Relaxed structures: VTiSi4

Biaxial strain was applied to VTiSi4 in the (001) plane. Positive strain is tensile. Indices refer to the conventional cell of the ordered crystal (F222). The atoms and the rest of the lattice relaxed, so that the only stress is the imposed one.

VTiSi4 (F222), -3% biaxial strain in the (001) plane, relaxed in r2SCAN (VASP):
{"group": "F222", "cell": {"a": 4.522, "b": 7.842, "c": 8.502}, "sites": [["Si", "8f", 0, 0.1606, 0], ["Si", "8i", 0.25, 0.0878, 0.25], ["Ti", "4b", 0, 0, 0.5], ["V", "4d", 0.25, 0.25, 0.75]]}

VTiSi4 (F222), -3% biaxial strain in the (001) plane, relaxed in PBEsol (Quantum ESPRESSO):
{"group": "F222", "cell": {"a": 4.51, "b": 7.796, "c": 8.489}, "sites": [["Si", "8f", 0, 0.1615, 0], ["Si", "8i", 0.25, 0.0868, 0.25], ["Ti", "4b", 0, 0, 0.5], ["V", "4d", 0.25, 0.25, 0.75]]}

VTiSi4 (F222), -1.5% biaxial strain in the (001) plane, relaxed in r2SCAN (VASP):
{"group": "F222", "cell": {"a": 4.592, "b": 7.963, "c": 8.458}, "sites": [["Si", "8f", 0, 0.1604, 0], ["Si", "8i", 0.25, 0.0879, 0.25], ["Ti", "4b", 0, 0, 0.5], ["V", "4d", 0.25, 0.25, 0.75]]}

VTiSi4 (F222), -1.5% biaxial strain in the (001) plane, relaxed in PBEsol (Quantum ESPRESSO):
{"group": "F222", "cell": {"a": 4.58, "b": 7.916, "c": 8.443}, "sites": [["Si", "8f", 0, 0.1616, 0], ["Si", "8i", 0.25, 0.0868, 0.25], ["Ti", "4b", 0, 0, 0.5], ["V", "4d", 0.25, 0.25, 0.75]]}

VTiSi4 (F222), +1.5% biaxial strain in the (001) plane, relaxed in r2SCAN (VASP):
{"group": "F222", "cell": {"a": 4.732, "b": 8.206, "c": 8.376}, "sites": [["Si", "8f", 0, 0.1603, 0], ["Si", "8i", 0.25, 0.088, 0.25], ["Ti", "4b", 0, 0, 0.5], ["V", "4d", 0.25, 0.25, 0.75]]}

VTiSi4 (F222), +1.5% biaxial strain in the (001) plane, relaxed in PBEsol (Quantum ESPRESSO):
{"group": "F222", "cell": {"a": 4.719, "b": 8.158, "c": 8.358}, "sites": [["Si", "8f", 0, 0.1618, 0], ["Si", "8i", 0.25, 0.0865, 0.25], ["Ti", "4b", 0, 0, 0.5], ["V", "4d", 0.25, 0.25, 0.75]]}

VTiSi4 (F222), +3% biaxial strain in the (001) plane, relaxed in r2SCAN (VASP):
{"group": "F222", "cell": {"a": 4.802, "b": 8.327, "c": 8.333}, "sites": [["Si", "8f", 0, 0.1604, 0], ["Si", "8i", 0.25, 0.0879, 0.25], ["Ti", "4b", 0, 0, 0.5], ["V", "4d", 0.25, 0.25, 0.75]]}

VTiSi4 (F222), +3% biaxial strain in the (001) plane, relaxed in PBEsol (Quantum ESPRESSO):
{"group": "F222", "cell": {"a": 4.789, "b": 8.278, "c": 8.315}, "sites": [["Si", "8f", 0, 0.1622, 0], ["Si", "8i", 0.25, 0.0861, 0.25], ["Ti", "4b", 0, 0, 0.5], ["V", "4d", 0.25, 0.25, 0.75]]}

VTiSi4 (F222), +3% biaxial strain in the (001) plane, other dimensions held, relaxed in r2SCAN (VASP):
{"group": "F222", "cell": {"a": 4.802, "b": 8.327, "c": 8.417}, "sites": [["Si", "8f", 0, 0.1599, 0], ["Si", "8i", 0.25, 0.0883, 0.25], ["Ti", "4b", 0, 0, 0.5], ["V", "4d", 0.25, 0.25, 0.75]]}

VTiSi4 (F222), +3% biaxial strain in the (001) plane, other dimensions held, relaxed in PBEsol (Quantum ESPRESSO):
{"group": "F222", "cell": {"a": 4.789, "b": 8.278, "c": 8.4}, "sites": [["Si", "8f", 0, 0.1617, 0], ["Si", "8i", 0.25, 0.0865, 0.25], ["Ti", "4b", 0, 0, 0.5], ["V", "4d", 0.25, 0.25, 0.75]]}
